Relaxed structures: Au4SnGeSb2

In Au4SnGeSb2, a fraction x of the Ge atoms was replaced by Si. Every composition used one cell of 16 atoms with 2 of these sites, and the atoms and the lattice relaxed.

Au4SnGeSb2 (Imma), relaxed in PBEsol:
{"group": "Imma", "cell": {"a": 8.123, "b": 11.138, "c": 7.655}, "sites": [["Au", "4e", 0, 0.25, 0.5181], ["Au", "4e", 0, 0.25, 0.9797], ["Au", "8g", 0.25, 0.0093, 0.75], ["Ge", "4d", 0.25, 0.25, 0.75], ["Sb", "4b", 0, 0, 0.5], ["Sb", "4c", 0.25, 0.25, 0.25], ["Sn", "4a", 0, 0, 0]]}

Au4SnGeSb2 (Imma), relaxed in HISS:
{"group": "Imma", "cell": {"a": 8.362, "b": 11.238, "c": 7.478}, "sites": [["Au", "4e", 0, 0.25, 0.022], ["Au", "4e", 0, 0.25, 0.4828], ["Au", "8g", 0.25, 0.0082, 0.25], ["Ge", "4c", 0.25, 0.25, 0.25], ["Sb", "4b", 0, 0, 0.5], ["Sb", "4d", 0.25, 0.25, 0.75], ["Sn", "4a", 0, 0, 0]]}

Au4SnGeSb2 (Imma), relaxed in HSE06:
{"group": "Imma", "cell": {"a": 8.383, "b": 11.252, "c": 7.508}, "sites": [["Au", "4e", 0, 0.25, 0.5169], ["Au", "4e", 0, 0.25, 0.979], ["Au", "8g", 0.25, 0.0082, 0.75], ["Ge", "4d", 0.25, 0.25, 0.75], ["Sb", "4b", 0, 0, 0.5], ["Sb", "4c", 0.25, 0.25, 0.25], ["Sn", "4a", 0, 0, 0]]}

Au8Sn2SiGeSb4 (C2/m), unstable to distortion according to a learned potential, relaxed in r2SCAN:
{"group": "C2/m", "cell": {"a": 11.201, "b": 11.18, "c": 7.744, "beta": 133.68}, "sites": [["Au", "4g", 0, 0.2588, 0], ["Au", "4h", 0, 0.233, 0.5], ["Au", "4i", 0.241, 0, 0.9637], ["Au", "4i", 0.242, 0, 0.5156], ["Ge", "2b", 0, 0.5, 0], ["Sb", "2a", 0, 0, 0], ["Sb", "2d", 0, 0.5, 0.5], ["Sb", "4f", 0.25, 0.25, 0.5], ["Si", "2c", 0, 0, 0.5], ["Sn", "4e", 0.25, 0.25, 0]]}

Au8Sn2SiGeSb4 (C2/m), unstable to distortion according to a learned potential, relaxed in HISS:
{"group": "C2/m", "cell": {"a": 11.168, "b": 11.186, "c": 7.465, "beta": 131.94}, "sites": [["Au", "4g", 0, 0.2675, 0], ["Au", "4h", 0, 0.2408, 0.5], ["Au", "4i", 0.2404, 0.5, 0.0236], ["Au", "4i", 0.2425, 0.5, 0.4659], ["Ge", "2c", 0, 0, 0.5], ["Sb", "2a", 0, 0, 0], ["Sb", "2d", 0, 0.5, 0.5], ["Sb", "4f", 0.25, 0.25, 0.5], ["Si", "2b", 0, 0.5, 0], ["Sn", "4e", 0.25, 0.25, 0]]}

Au8Sn2SiGeSb4 (C2/m), unstable to distortion according to a learned potential, relaxed in HSE06:
{"group": "C2/m", "cell": {"a": 11.199, "b": 11.208, "c": 7.499, "beta": 132.03}, "sites": [["Au", "4g", 0, 0.2675, 0], ["Au", "4h", 0, 0.2408, 0.5], ["Au", "4i", 0.2405, 0.5, 0.0228], ["Au", "4i", 0.2422, 0.5, 0.4655], ["Ge", "2c", 0, 0, 0.5], ["Sb", "2a", 0, 0, 0], ["Sb", "2d", 0, 0.5, 0.5], ["Sb", "4f", 0.25, 0.25, 0.5], ["Si", "2b", 0, 0.5, 0], ["Sn", "4e", 0.25, 0.25, 0]]}

Au4SnSiSb2 (Imma), unstable to distortion according to a learned potential, relaxed in r2SCAN:
{"group": "Imma", "cell": {"a": 8.066, "b": 11.139, "c": 7.712}, "sites": [["Au", "4e", 0, 0.25, 0.0348], ["Au", "4e", 0, 0.25, 0.4698], ["Au", "8g", 0.25, 0.0171, 0.25], ["Sb", "4b", 0, 0, 0.5], ["Sb", "4d", 0.25, 0.25, 0.75], ["Si", "4c", 0.25, 0.25, 0.25], ["Sn", "4a", 0, 0, 0]]}

Au4SnSiSb2 (Imma), unstable to distortion according to a learned potential, relaxed in HISS:
{"group": "Imma", "cell": {"a": 8.246, "b": 11.129, "c": 7.465}, "sites": [["Au", "4e", 0, 0.25, 0.041], ["Au", "4e", 0, 0.25, 0.4668], ["Au", "8g", 0.25, 0.0178, 0.25], ["Sb", "4b", 0, 0, 0.5], ["Sb", "4d", 0.25, 0.25, 0.75], ["Si", "4c", 0.25, 0.25, 0.25], ["Sn", "4a", 0, 0, 0]]}

Au4SnSiSb2 (Imma), unstable to distortion according to a learned potential, relaxed in HSE06:
{"group": "Imma", "cell": {"a": 8.258, "b": 11.154, "c": 7.493}, "sites": [["Au", "4e", 0, 0.25, 0.0401], ["Au", "4e", 0, 0.25, 0.4665], ["Au", "8g", 0.25, 0.0179, 0.25], ["Sb", "4b", 0, 0, 0.5], ["Sb", "4d", 0.25, 0.25, 0.75], ["Si", "4c", 0.25, 0.25, 0.25], ["Sn", "4a", 0, 0, 0]]}
